Relaxed structures: Pb7SSe4Te2

One point defect at a time was put into Pb7SSe4Te2: Se vacancy (site 4 of 4); Pb vacancy (site 3 of 7). The perfect cell has 28 atoms. Its lattice was held, and the atoms relaxed.

Pb7SSe4Te2 (I4mm), relaxed in r2SCAN:
{"group": "I4mm", "cell": {"a": 4.431, "c": 44.172}, "sites": [["Pb", "2a", 0, 0, 0.1403], ["Pb", "2a", 0, 0, 0.2851], ["Pb", "2a", 0, 0, 0.4241], ["Pb", "2a", 0, 0, 0.5718], ["Pb", "2a", 0, 0, 0.7191], ["Pb", "2a", 0, 0, 0.8532], ["Pb", "2a", 0, 0, 0.995], ["S", "2a", 0, 0, 0.7882], ["Se", "2a", 0, 0, 0.0731], ["Se", "2a", 0, 0, 0.2186], ["Se", "2a", 0, 0, 0.3568], ["Se", "2a", 0, 0, 0.9274], ["Te", "2a", 0, 0, 0.5001], ["Te", "2a", 0, 0, 0.647]]}

Pb7SSe4Te2 (I4mm), relaxed in PBEsol:
{"group": "I4mm", "cell": {"a": 4.375, "c": 43.301}, "sites": [["Pb", "2a", 0, 0, 0.1425], ["Pb", "2a", 0, 0, 0.2855], ["Pb", "2a", 0, 0, 0.4249], ["Pb", "2a", 0, 0, 0.572], ["Pb", "2a", 0, 0, 0.7195], ["Pb", "2a", 0, 0, 0.8549], ["Pb", "2a", 0, 0, 0.9983], ["S", "2a", 0, 0, 0.7872], ["Se", "2a", 0, 0, 0.0718], ["Se", "2a", 0, 0, 0.2163], ["Se", "2a", 0, 0, 0.3556], ["Se", "2a", 0, 0, 0.927], ["Te", "2a", 0, 0, 0.4989], ["Te", "2a", 0, 0, 0.6458]]}

Pb7SSe4Te2 (I4mm), relaxed in r2SCAN+rVV10:
{"group": "I4mm", "cell": {"a": 4.404, "c": 43.659}, "sites": [["Pb", "2a", 0, 0, 0.1415], ["Pb", "2a", 0, 0, 0.2853], ["Pb", "2a", 0, 0, 0.4247], ["Pb", "2a", 0, 0, 0.5719], ["Pb", "2a", 0, 0, 0.7193], ["Pb", "2a", 0, 0, 0.8542], ["Pb", "2a", 0, 0, 0.9969], ["S", "2a", 0, 0, 0.7877], ["Se", "2a", 0, 0, 0.0723], ["Se", "2a", 0, 0, 0.2172], ["Se", "2a", 0, 0, 0.3561], ["Se", "2a", 0, 0, 0.9273], ["Te", "2a", 0, 0, 0.4993], ["Te", "2a", 0, 0, 0.6462]]}

Pb7SSe4Te2 (I4mm), relaxed in HSE06:
{"group": "I4mm", "cell": {"a": 4.424, "c": 44.11}, "sites": [["Pb", "2a", 0, 0, 0.1403], ["Pb", "2a", 0, 0, 0.2852], ["Pb", "2a", 0, 0, 0.4242], ["Pb", "2a", 0, 0, 0.5717], ["Pb", "2a", 0, 0, 0.719], ["Pb", "2a", 0, 0, 0.8531], ["Pb", "2a", 0, 0, 0.995], ["S", "2a", 0, 0, 0.7882], ["Se", "2a", 0, 0, 0.0733], ["Se", "2a", 0, 0, 0.2188], ["Se", "2a", 0, 0, 0.3569], ["Se", "2a", 0, 0, 0.9275], ["Te", "2a", 0, 0, 0.5], ["Te", "2a", 0, 0, 0.6468]]}

A neutral Se vacancy (site 4 of 4) in Pb7SSe4Te2 (I4mm), 28-atom cell, spin-polarized, relaxed in r2SCAN (doubtful: the cell, or its vacuum, may be too small for this result):
27
Lattice="-4.4306 -4.4306 0 4.4306 -4.4306 0 2.2153 -2.2153 22.0859" pbc="T T T"
Te -2.178 -6.637 0.069
Te 2.184 -6.591 0.095
Pb -0.015 -4.603 0.943
Pb -1.794 -6.67 3.252
Pb 1.731 -6.599 3.291
Se 4.459 -4.472 3.279
Se 2.073 -6.535 6.329
Pb 4.381 -4.535 6.309
Se -2.197 -6.651 6.372
Pb -0.059 -4.528 6.494
S -0.184 -4.469 9.282
S 0.013 -8.641 9.416
Pb 2.176 -6.829 9.44
Pb -2.013 -6.69 9.38
Pb 4.407 -4.481 12.349
Se 2.225 -6.551 12.421
Pb 0.036 -4.5 12.443
Se -2.16 -6.579 12.517
Te 0.039 -8.803 15.645
Pb -2.175 -6.604 15.562
Te 0.023 -4.357 15.63
Pb 2.233 -6.585 15.889
Se 2.237 -6.556 18.809
Se -2.183 -6.594 18.897
Pb -0.027 -4.504 18.933
Pb 4.402 -4.521 18.868
Pb 2.234 -2.24 21.889

A neutral Se vacancy (site 4 of 4) in Pb7SSe4Te2 (I4mm), 28-atom cell, spin-polarized, relaxed in PBEsol (doubtful: the cell, or its vacuum, may be too small for this result):
27
Lattice="-4.3747 -4.3747 0 4.3747 -4.3747 0 2.1873 -2.1873 21.6507" pbc="T T T"
Te -2.163 -6.505 0.028
Te 2.055 -6.375 0.104
Pb -0.052 -4.272 0.993
Se 0.094 -8.832 3.112
Pb -1.947 -6.721 3.193
Pb 1.769 -6.344 3.223
Se 2.143 -6.56 6.18
Pb 4.4 -4.474 6.217
Se 2.198 -2.262 6.207
Pb 0.005 -4.455 6.304
S -0.077 -4.441 9.091
S 0.017 -8.655 9.167
Pb 2.17 -6.732 9.249
Pb -2.019 -6.649 9.231
Pb 4.397 -4.444 12.115
Se -2.161 -6.576 12.247
Se 2.194 -6.569 12.197
Pb 0.04 -4.421 12.159
Te 0.012 -8.733 15.298
Te -0.014 -4.329 15.305
Pb -2.167 -6.551 15.412
Pb 2.171 -6.522 15.554
Pb 0.009 -8.749 18.504
Se -2.186 -6.526 18.499
Se 2.171 -6.511 18.466
Pb -0.023 -4.347 18.544
Pb -2.168 -6.538 21.61

A neutral Se vacancy (site 4 of 4) in Pb7SSe4Te2 (I4mm), 28-atom cell, spin-polarized, relaxed in r2SCAN+rVV10 (doubtful: the cell, or its vacuum, may be too small for this result):
27
Lattice="-4.4045 -4.4045 0 4.4045 -4.4045 0 2.2022 -2.2022 21.8294" pbc="T T T"
Te -2.172 -6.58 0.047
Te 2.144 -6.516 0.072
Pb -0.037 -4.517 0.942
Pb -1.806 -6.633 3.227
Pb 1.733 -6.541 3.246
Se 4.445 -4.466 3.169
Se 2.087 -6.537 6.242
Pb 4.379 -4.505 6.271
Se 2.213 -2.223 6.274
Pb -0.048 -4.489 6.365
S -0.139 -4.435 9.155
S 0.01 -8.645 9.261
Pb 2.171 -6.771 9.327
Pb -2.031 -6.662 9.301
Pb 4.41 -4.463 12.223
Se 2.216 -6.566 12.292
Pb 0.033 -4.449 12.274
Se -2.159 -6.572 12.36
Te 0.033 -8.764 15.443
Te 0.013 -4.34 15.427
Pb -2.167 -6.575 15.503
Pb 2.211 -6.551 15.698
Se 2.212 -6.529 18.62
Se -2.181 -6.561 18.66
Pb 4.394 -4.457 18.663
Pb -0.024 -4.432 18.702
Pb 2.216 -2.218 21.741

A neutral Pb vacancy (site 3 of 7) in Pb7SSe4Te2 (I4mm), 28-atom cell, relaxed in r2SCAN (doubtful: the cell, or its vacuum, may be too small for this result):
27
Lattice="-4.4306 -4.4306 0 4.4306 -4.4306 0 2.2153 -2.2153 22.0859" pbc="T T T"
Te 2.139 -2.224 0.021
Te 2.133 -6.649 0.057
Pb -0.077 -4.429 0.314
Se -0.084 -4.432 3.264
Se 4.369 -4.428 3.335
Pb 2.141 -6.664 3.38
Pb 2.151 -2.206 3.36
Pb 4.372 -4.431 6.312
Se 2.111 -2.231 6.303
Se 2.149 -6.652 6.358
Pb -0.031 -4.368 6.491
S -0.185 -4.354 9.402
S 0.194 -8.868 9.472
Pb 2.165 -6.81 9.5
Pb -2.223 -6.466 9.482
Pb 4.456 -4.47 12.313
Pb 0.052 -4.269 12.356
Se 2.167 -2.214 12.362
Se 2.212 -6.664 12.487
Te 0.3 -3.675 15.648
Te 4.806 -5.319 15.661
Pb 2.086 -6.582 15.941
Se 2.159 -6.649 18.841
Pb 4.478 -4.566 18.956
Pb 0.04 -4.304 18.985
Se 2.093 -2.226 19.107
Pb 6.581 -6.652 22.026

A neutral Pb vacancy (site 3 of 7) in Pb7SSe4Te2 (I4mm), 28-atom cell, relaxed in PBEsol (doubtful: the cell, or its vacuum, may be too small for this result):
27
Lattice="-4.3747 -4.3747 0 4.3747 -4.3747 0 2.1873 -2.1873 21.6507" pbc="T T T"
Te 2.145 -2.19 0.038
Te 2.133 -6.546 0.069
Pb -0.057 -4.361 0.181
Se -0.048 -4.368 3.191
Se 4.339 -4.373 3.223
Pb 2.132 -6.573 3.277
Pb 2.137 -2.183 3.272
Pb 4.323 -4.38 6.219
Se 2.152 -2.187 6.223
Se 2.142 -6.554 6.282
Pb -0.046 -4.37 6.317
S 0.115 -8.764 9.27
Pb 2.121 -6.714 9.3
Pb -2.251 -6.488 9.32
S -0.131 -4.307 9.254
Pb 4.327 -4.415 12.117
Pb -0.036 -4.316 12.138
Se 2.152 -2.198 12.213
Se 2.115 -6.558 12.347
Te 4.797 -5.195 15.356
Te 0.341 -3.618 15.365
Pb 2.068 -6.472 15.519
Se 2.121 -6.546 18.508
Pb 4.376 -4.451 18.556
Pb -0.011 -4.264 18.574
Se 2.105 -2.178 18.667
Pb 6.526 -6.56 21.586

A neutral Pb vacancy (site 3 of 7) in Pb7SSe4Te2 (I4mm), 28-atom cell, relaxed in r2SCAN+rVV10 (doubtful: the cell, or its vacuum, may be too small for this result):
27
Lattice="-4.4045 -4.4045 0 4.4045 -4.4045 0 2.2022 -2.2022 21.8294" pbc="T T T"
Te 2.148 -2.206 0.028
Te 2.136 -6.601 0.067
Pb -0.062 -4.396 0.235
Se -0.061 -4.398 3.218
Pb 2.142 -6.618 3.317
Se 4.359 -4.402 3.269
Pb 2.149 -2.194 3.306
Se 2.145 -6.597 6.314
Pb 4.35 -4.405 6.259
Se 2.144 -2.206 6.253
Pb -0.035 -4.381 6.387
S -0.159 -4.337 9.313
S 0.16 -8.821 9.353
Pb 2.151 -6.756 9.383
Pb -2.224 -6.481 9.39
Pb 4.38 -4.423 12.198
Pb 0.022 -4.31 12.227
Se 2.188 -2.226 12.278
Se 2.145 -6.603 12.405
Te 4.777 -5.264 15.479
Te 0.299 -3.652 15.482
Pb 2.049 -6.536 15.697
Se 2.138 -6.599 18.647
Pb 4.427 -4.503 18.719
Pb 0.013 -4.291 18.745
Se 2.103 -2.202 18.843
Pb 6.559 -6.61 21.766

A neutral Pb vacancy (site 3 of 7) in Pb7SSe4Te2 (I4mm), 28-atom cell, relaxed in HSE06 (doubtful: the cell, or its vacuum, may be too small for this result):
27
Lattice="-4.4239 -4.4239 0 4.4239 -4.4239 0 2.2119 -2.2119 22.0549" pbc="T T T"
Te 2.119 -2.224 0.024
Te 2.115 -6.649 0.052
Pb -0.088 -4.429 0.311
Se -0.095 -4.431 3.251
Se 4.34 -4.424 3.333
Pb 2.145 -6.644 3.372
Pb 2.147 -2.206 3.356
Se 2.144 -6.658 6.341
Pb 4.372 -4.422 6.292
Se 2.084 -2.221 6.291
Pb -0.045 -4.34 6.479
S -0.198 -4.333 9.386
S 0.207 -8.845 9.468
Pb 2.165 -6.805 9.488
Pb -2.222 -6.433 9.472
Pb 4.471 -4.478 12.298
Pb 0.039 -4.237 12.338
Se 2.148 -2.186 12.345
Se 2.241 -6.669 12.471
Te 4.831 -5.322 15.646
Te 0.336 -3.658 15.629
Pb 2.125 -6.578 15.915
Se 2.175 -6.655 18.805
Pb 4.466 -4.586 18.937
Pb 0.028 -4.291 18.959
Se 2.071 -2.227 19.095
Pb 6.553 -6.648 22.001
